Tetragonal ZrPt7 from first principles

This crystal was derived from TiPt7 (I4/mmm) by replacing Ti by Zr.

Method
r2SCAN: meta-GGA DFT (VASP), gave the structure
PBEsol: plane-wave DFT (VASP), relaxed for itself
MACE-MPA-0: machine-learned potential, relaxed for itself

Computing times, on virtual CPUs of a shared Intel Xeon server
Method | k-points | One run
r2SCAN (VASP) | 10×10×10 | 3 min on 4 CPUs
PBEsol (VASP) | 10×10×10 | 2.1 min on 2 CPUs
v2-sregTM (VASP) | 10×10×10 | 4.5 min on 2 CPUs
MACE-MPA-0 | n/a | under 1 s on 1 CPU
One run is the wall time to compute the 8-atom cell from scratch, at fixed geometry with those k-points, plus any analysis of its bands, orbitals and charges, which differs between methods.

The density of states is a broadened average over interpolated bands, and can be 20% or more from the value at the Fermi level itself.

Structure
The crystal is tetragonal (I4/mmm). Its primitive cell in POSCAR format:
ZrPt7
1.0
0 -3.9796 0
-3.9796 0 0
1.9898 -1.9898 -8.0086
Zr Pt
1 7
Direct
0 0 0
0.5 0.5 0
0.2545 0.7455 0.491
0.7455 0.2545 0.509
0.6238 0.8762 0.7523
0.3762 0.1238 0.2477
0.1238 0.3762 0.7523
0.8762 0.6238 0.2477

Properties
Method | Formation energy (eV/atom) | Volume per atom (Å³) | Bulk modulus (GPa) | Density of states at E_F (states/eV per atom)
r2SCAN | −0.577 | 15.85 | n/a | 0.87
PBEsol | −0.540 | 15.51 | n/a | 0.91
MACE-MPA-0 | −0.525 | 16.14 | 230 | n/a

It has no band gap in r2SCAN, and the states at the Fermi level are mainly Pt d.

Stability
At 0 K, MACE-MPA-0 finds no imaginary vibration in a supercell of 32 atoms.